Relaxed structures: Co3Ag2Cu2

In Co3Ag2Cu2, every Co atom was replaced by Al, Ni or Ir. Each began in the structure of Co3Ag2Cu2, and the atoms and the lattice relaxed within its symmetry.

Al3Ag2Cu2 (I4mm), relaxed in r2SCAN (VASP):
{"group": "I4mm", "cell": {"a": 2.833, "c": 25.768}, "sites": [["Ag", "2a", 0, 0, 0.2804], ["Ag", "2a", 0, 0, 0.5723], ["Al", "2a", 0, 0, 0.1478], ["Al", "2a", 0, 0, 0.4368], ["Al", "2a", 0, 0, 0.8577], ["Cu", "2a", 0, 0, 0.7067], ["Cu", "2a", 0, 0, 0.9981]]}

Al3Ag2Cu2 (I4mm), relaxed in PBEsol (VASP):
{"group": "I4mm", "cell": {"a": 2.846, "c": 25.284}, "sites": [["Ag", "2a", 0, 0, 0.2794], ["Ag", "2a", 0, 0, 0.5728], ["Al", "2a", 0, 0, 0.1476], ["Al", "2a", 0, 0, 0.4378], ["Al", "2a", 0, 0, 0.8563], ["Cu", "2a", 0, 0, 0.7066], ["Cu", "2a", 0, 0, 0.9995]]}

Ni3Ag2Cu2 (I4mm), spin-polarized, relaxed in PBEsol (VASP):
{"group": "I4mm", "cell": {"a": 2.66, "c": 24.607}, "sites": [["Ag", "2a", 0, 0, 0.2887], ["Ag", "2a", 0, 0, 0.57], ["Cu", "2a", 0, 0, 0.71], ["Cu", "2a", 0, 0, 0.9911], ["Ni", "2a", 0, 0, 0.1468], ["Ni", "2a", 0, 0, 0.4266], ["Ni", "2a", 0, 0, 0.8667]]}

Ir3Ag2Cu2 (I4mm), relaxed in PBEsol (VASP):
{"group": "I4mm", "cell": {"a": 2.71, "c": 26.857}, "sites": [["Ag", "2a", 0, 0, 0.2829], ["Ag", "2a", 0, 0, 0.5686], ["Cu", "2a", 0, 0, 0.7118], ["Cu", "2a", 0, 0, 0.9973], ["Ir", "2a", 0, 0, 0.1471], ["Ir", "2a", 0, 0, 0.4294], ["Ir", "2a", 0, 0, 0.8629]]}

Al3Ag2Cu2 (I4mm), held on the lattice of Co3Ag2Cu2, relaxed in r2SCAN (VASP):
{"group": "I4mm", "cell": {"a": 2.691, "c": 25.201}, "sites": [["Ag", "2a", 0, 0, 0.282], ["Ag", "2a", 0, 0, 0.5718], ["Al", "2a", 0, 0, 0.1472], ["Al", "2a", 0, 0, 0.4349], ["Al", "2a", 0, 0, 0.8586], ["Cu", "2a", 0, 0, 0.708], ["Cu", "2a", 0, 0, 0.9975]]}

Al3Ag2Cu2 (I4mm), held on the lattice of Co3Ag2Cu2, relaxed in PBEsol (VASP):
{"group": "I4mm", "cell": {"a": 2.642, "c": 25.16}, "sites": [["Ag", "2a", 0, 0, 0.2823], ["Ag", "2a", 0, 0, 0.5717], ["Al", "2a", 0, 0, 0.1469], ["Al", "2a", 0, 0, 0.4346], ["Al", "2a", 0, 0, 0.8583], ["Cu", "2a", 0, 0, 0.7085], ["Cu", "2a", 0, 0, 0.9978]]}
